Relaxed structures: MgZnO2

In MgZnO2, one Zn atom in 8 (site 2 of 3) was replaced by Al or Ag. All runs used one cell of 32 atoms, in which the atoms and the lattice relaxed.

MgZnO2 (Pmm2), relaxed in r2SCAN+D3(BJ):
{"group": "Pmm2", "cell": {"a": 3.219, "b": 6.423, "c": 9.046}, "sites": [["Mg", "1a", 0, 0, 0.7499], ["Mg", "1b", 0, 0.5, 0.2524], ["Mg", "2h", 0.5, 0.248, 0.0001], ["O", "1c", 0.5, 0, 0.3748], ["O", "1c", 0.5, 0, 0.8742], ["O", "1d", 0.5, 0.5, 0.3738], ["O", "1d", 0.5, 0.5, 0.877], ["O", "2g", 0, 0.2489, 0.6254], ["O", "2g", 0, 0.2528, 0.1242], ["Zn", "1a", 0, 0, 0.2482], ["Zn", "1b", 0, 0.5, 0.7499], ["Zn", "2h", 0.5, 0.2519, 0.5001]]}

Al substituting for Zn (site 2 of 3) in MgZnO2 (Pmm2), 1 in 8, relaxed in r2SCAN:
{"group": "Fmm2", "cell": {"a": 6.462, "b": 12.906, "c": 18.159}, "sites": [["Al", "4a", 0, 0, 0.8751], ["Mg", "4a", 0, 0, 0.1265], ["Mg", "4a", 0, 0, 0.6261], ["Mg", "8c", 0, 0.2483, 0.8752], ["Mg", "16e", 0.2484, 0.1264, 0.9998], ["O", "8b", 0.25, 0.25, 0.1884], ["O", "8b", 0.25, 0.25, 0.4369], ["O", "8c", 0, 0.1142, 0.8198], ["O", "8c", 0, 0.1215, 0.5597], ["O", "8c", 0, 0.1234, 0.0616], ["O", "8c", 0, 0.127, 0.3142], ["O", "8d", 0.2268, 0, 0.9332], ["O", "8d", 0.2491, 0, 0.6873], ["Zn", "4a", 0, 0, 0.3727], ["Zn", "8c", 0, 0.2491, 0.624], ["Zn", "16e", 0.249, 0.124, 0.25]]}

Al substituting for Zn (site 2 of 3) in MgZnO2 (Pmm2), 1 in 8, relaxed in PBEsol:
{"group": "Fmm2", "cell": {"a": 6.472, "b": 12.922, "c": 18.145}, "sites": [["Al", "4a", 0, 0, 0.8745], ["Mg", "4a", 0, 0, 0.127], ["Mg", "4a", 0, 0, 0.6266], ["Mg", "8c", 0, 0.2485, 0.8748], ["Mg", "16e", 0.2485, 0.1265, 0.9998], ["O", "8b", 0.25, 0.25, 0.1886], ["O", "8b", 0.25, 0.25, 0.4366], ["O", "8c", 0, 0.1146, 0.819], ["O", "8c", 0, 0.1217, 0.5602], ["O", "8c", 0, 0.1235, 0.062], ["O", "8c", 0, 0.1265, 0.3138], ["O", "8d", 0.2275, 0, 0.9329], ["O", "8d", 0.2491, 0, 0.6879], ["Zn", "4a", 0, 0, 0.3727], ["Zn", "8c", 0, 0.2491, 0.6241], ["Zn", "16e", 0.2488, 0.124, 0.25]]}

Al substituting for Zn (site 2 of 3) in MgZnO2 (Pmm2), 1 in 8, relaxed in r2SCAN+D3(BJ):
{"group": "Fmm2", "cell": {"a": 6.439, "b": 12.862, "c": 18.087}, "sites": [["Al", "4a", 0, 0, 0.8751], ["Mg", "4a", 0, 0, 0.1265], ["Mg", "4a", 0, 0, 0.626], ["Mg", "8c", 0, 0.2484, 0.8752], ["Mg", "16e", 0.2484, 0.1263, 0.9998], ["O", "8b", 0.25, 0.25, 0.1883], ["O", "8b", 0.25, 0.25, 0.4369], ["O", "8c", 0, 0.1143, 0.8198], ["O", "8c", 0, 0.1214, 0.5597], ["O", "8c", 0, 0.1233, 0.0616], ["O", "8c", 0, 0.127, 0.3142], ["O", "8d", 0.2271, 0, 0.9333], ["O", "8d", 0.249, 0, 0.6873], ["Zn", "4a", 0, 0, 0.3729], ["Zn", "8c", 0, 0.249, 0.6239], ["Zn", "16e", 0.2492, 0.124, 0.25]]}

Ag substituting for Zn (site 2 of 3) in MgZnO2 (Pmm2), 1 in 8, spin-polarized, relaxed in r2SCAN:
{"group": "Fmm2", "cell": {"a": 6.483, "b": 13.005, "c": 18.277}, "sites": [["Ag", "4a", 0, 0, 0.8751], ["Mg", "4a", 0, 0, 0.126], ["Mg", "4a", 0, 0, 0.6264], ["Mg", "8c", 0, 0.2467, 0.3749], ["Mg", "16e", 0.2485, 0.128, 0.502], ["O", "8b", 0.25, 0.25, 0.1855], ["O", "8b", 0.25, 0.25, 0.4377], ["O", "8c", 0, 0.123, 0.3122], ["O", "8c", 0, 0.1234, 0.0624], ["O", "8c", 0, 0.1251, 0.5641], ["O", "8c", 0, 0.1406, 0.8052], ["O", "8d", 0.2274, 0, 0.4451], ["O", "8d", 0.2493, 0, 0.1869], ["Zn", "4a", 0, 0, 0.3741], ["Zn", "8c", 0, 0.2493, 0.1244], ["Zn", "16e", 0.2479, 0.1252, 0.2484]]}

Ag substituting for Zn (site 2 of 3) in MgZnO2 (Pmm2), 1 in 8, spin-polarized, relaxed in PBEsol:
{"group": "Fmm2", "cell": {"a": 6.495, "b": 12.987, "c": 18.279}, "sites": [["Ag", "4a", 0, 0, 0.8761], ["Mg", "4a", 0, 0, 0.1263], ["Mg", "4a", 0, 0, 0.6268], ["Mg", "8c", 0, 0.2475, 0.3747], ["Mg", "16e", 0.2485, 0.1279, 0.5019], ["O", "8b", 0.25, 0.25, 0.1858], ["O", "8b", 0.25, 0.25, 0.4373], ["O", "8c", 0, 0.1231, 0.3117], ["O", "8c", 0, 0.1236, 0.0626], ["O", "8c", 0, 0.1253, 0.5643], ["O", "8c", 0, 0.1385, 0.805], ["O", "8d", 0.2268, 0, 0.4446], ["O", "8d", 0.2492, 0, 0.1872], ["Zn", "4a", 0, 0, 0.374], ["Zn", "8c", 0, 0.2493, 0.1246], ["Zn", "16e", 0.2479, 0.1248, 0.2485]]}

Ag substituting for Zn (site 2 of 3) in MgZnO2 (Pmm2), 1 in 8, spin-polarized, relaxed in r2SCAN+D3(BJ):
{"group": "Fmm2", "cell": {"a": 6.46, "b": 12.958, "c": 18.205}, "sites": [["Ag", "4a", 0, 0, 0.8751], ["Mg", "4a", 0, 0, 0.126], ["Mg", "4a", 0, 0, 0.6264], ["Mg", "8c", 0, 0.2467, 0.375], ["Mg", "16e", 0.2485, 0.128, 0.502], ["O", "8b", 0.25, 0.25, 0.1855], ["O", "8b", 0.25, 0.25, 0.4377], ["O", "8c", 0, 0.1231, 0.3122], ["O", "8c", 0, 0.1233, 0.0624], ["O", "8c", 0, 0.125, 0.564], ["O", "8c", 0, 0.1406, 0.8053], ["O", "8d", 0.2274, 0, 0.4451], ["O", "8d", 0.2493, 0, 0.1869], ["Zn", "4a", 0, 0, 0.3741], ["Zn", "8c", 0, 0.2493, 0.1243], ["Zn", "16e", 0.2478, 0.1252, 0.2484]]}
